Relaxed structures: RuCuAl4

In RuCuAl4, one Al atom in 16 was replaced by Si or Ga. All runs used one cell of 24 atoms, in which the atoms and the lattice relaxed.

Si substituting for Al in RuCuAl4 (I422), 1 in 16, relaxed in PBEsol (VASP):
24
Lattice="0.023 -5.9377 -5.0855 0.026 -5.9347 5.0821 -5.9347 0.026 5.0821" pbc="T T T"
Al -1.9 -6.954 -1.264
Al -1.052 -4.008 -1.228
Ru -2.922 -8.898 -0.003
Al -1.915 -10.842 1.271
Al -0.84 -8.026 1.268
Al -3.933 -6.935 1.262
Al -1.931 -4.934 1.275
Si -4.959 -3.908 1.268
Al -1.037 -1.918 1.27
Cu -2.917 -8.897 2.54
Ru -5.884 -5.854 2.517
Cu -2.993 -2.958 2.537
Al -3.951 -10.845 3.828
Al -4.858 -7.815 3.765
Al -1.913 -6.966 3.801
Al -3.956 -4.89 3.791
Al -1.011 -3.976 3.785
Al -4.913 -1.918 3.837
Cu -5.883 -11.809 5.082
Ru -2.987 -8.918 5.102
Cu -5.904 -5.924 5.079
Al -3.959 -6.926 6.347
Al -4.926 -3.938 6.352
Ru -5.904 -5.919 7.621

Ga substituting for Al in RuCuAl4 (I422), 1 in 16, relaxed in PBEsol (VASP):
24
Lattice="0.0061 -5.9391 -5.1093 -0.0077 -5.9529 5.1251 -5.9529 -0.0077 5.1251" pbc="T T T"
Ru -0.014 -5.933 -2.548
Al -1.941 -6.973 -1.264
Al -1.052 -4.009 -1.243
Ru -2.958 -8.922 0.013
Cu -0.001 -5.948 0.013
Cu -0.002 -0.004 0.004
Al -1.961 -10.869 1.296
Al -1.016 -7.908 1.291
Al -3.992 -6.966 1.298
Al -1.958 -4.932 1.285
Ga -4.904 -4.02 1.291
Al -1.03 -1.947 1.283
Cu -2.976 -8.922 2.57
Cu -2.972 -2.975 2.563
Al -4.915 -7.871 3.825
Al -1.95 -6.983 3.847
Al -1.047 -4.027 3.829
Al -4.01 -10.864 3.855
Al -4.013 -4.922 3.853
Al -4.903 -1.938 3.863
Ru -2.991 -8.91 5.131
Al -4.008 -6.97 6.411
Al -4.935 -4.003 6.408
Ru -5.955 -5.974 7.694
